Relaxed structures: CaMnO2

In CaMnO2, every O atom was replaced by S or Se. Each began in the structure of CaMnO2, and the atoms and the lattice relaxed within its symmetry.

CaMnO2 (I41/amd), spin-polarized, relaxed in PBE:
{"group": "I4_1/amd", "origin": 2, "cell": {"a": 6.545, "c": 9.288}, "sites": [["Ca", "8d", 0, 0, 0.5], ["Mn", "8c", 0, 0, 0], ["O", "16h", 0, 0.0099, 0.7535]]}
